Relaxed structures: Y2Sc2InN5

One point defect at a time was put into Y2Sc2InN5: N vacancy (next to 2 Sc and 4 Y); Sc vacancy; Sc-on-Y antisite. The perfect cell has 30 atoms. Its lattice was held, and the atoms relaxed.

A neutral Sc-on-Y antisite in Y2Sc2InN5 (C2/m), 30-atom cell, relaxed in PBEsol (Quantum ESPRESSO):
30
Lattice="5.4937 -4.9776 -0.0101 5.4937 4.9776 -0.0101 -4.0085 0 6.9829" pbc="T T T"
In 5.494 -3.305 0.008
In 5.494 -0.013 0.008
N 3.904 -1.659 0.738
N 9.366 -0.003 0.66
N 3.872 1.663 0.67
Sc 7.933 -1.659 1.336
Sc 2.521 -0.026 1.337
Sc 8.015 1.685 1.327
N 1.073 -1.659 2.034
N 6.509 -0.057 2.054
N 1.015 1.716 2.064
Y -0.512 0.019 2.745
Y 4.982 1.64 2.735
Sc 4.95 -1.659 2.78
N 3.524 -3.275 3.447
N 3.524 -0.044 3.447
N 3.498 3.318 3.503
Y 2.013 -1.659 4.211
Y 7.482 -0.004 4.196
Y 1.988 1.664 4.207
N 5.888 -1.659 4.857
N 0.428 -0.002 4.936
N 5.921 1.662 4.926
Sc -1.004 -1.659 5.624
Sc 4.496 -0.009 5.622
Sc -0.998 1.668 5.632
N 3.112 -1.659 6.284
N -2.388 -0.003 6.297
N 3.106 1.662 6.287
In 1.483 3.318 6.971
